Relaxed structures: HfZrN2

In strained HfZrN2, one Zr atom in 8 was replaced by Ta or W. All runs used one cell of 32 atoms, in which the atoms and the lattice normal to the strained plane relaxed.

Ta substituting for Zr in HfZrN2 (P4/mmm), under -0.8% of biaxial strain in the (001) plane, 1 in 8, relaxed in PBEsol (VASP):
{"group": "I4/mmm", "cell": {"a": 8.976, "c": 9.042}, "sites": [["Hf", "16n", 0, 0.2494, 0.2508], ["N", "4d", 0, 0.5, 0.25], ["N", "4e", 0, 0, 0.2531], ["N", "8f", 0.25, 0.25, 0.25], ["N", "8i", 0, 0.2499, 0], ["N", "8j", 0, 0.2466, 0.5], ["Ta", "2b", 0, 0, 0.5], ["Zr", "2a", 0, 0, 0], ["Zr", "4c", 0, 0.5, 0], ["Zr", "8h", 0.2496, 0.2496, 0.5]]}

W substituting for Zr in HfZrN2 (P4/mmm), under -0.8% of biaxial strain in the (001) plane, 1 in 8, relaxed in PBEsol (VASP):
{"group": "I4/mmm", "cell": {"a": 8.976, "c": 9.026}, "sites": [["Hf", "16n", 0, 0.249, 0.2513], ["N", "4d", 0, 0.5, 0.25], ["N", "4e", 0, 0, 0.2516], ["N", "8f", 0.25, 0.25, 0.25], ["N", "8i", 0, 0.25, 0], ["N", "8j", 0, 0.2482, 0.5], ["W", "2b", 0, 0, 0.5], ["Zr", "2a", 0, 0, 0], ["Zr", "4c", 0, 0.5, 0], ["Zr", "8h", 0.2493, 0.2493, 0.5]]}
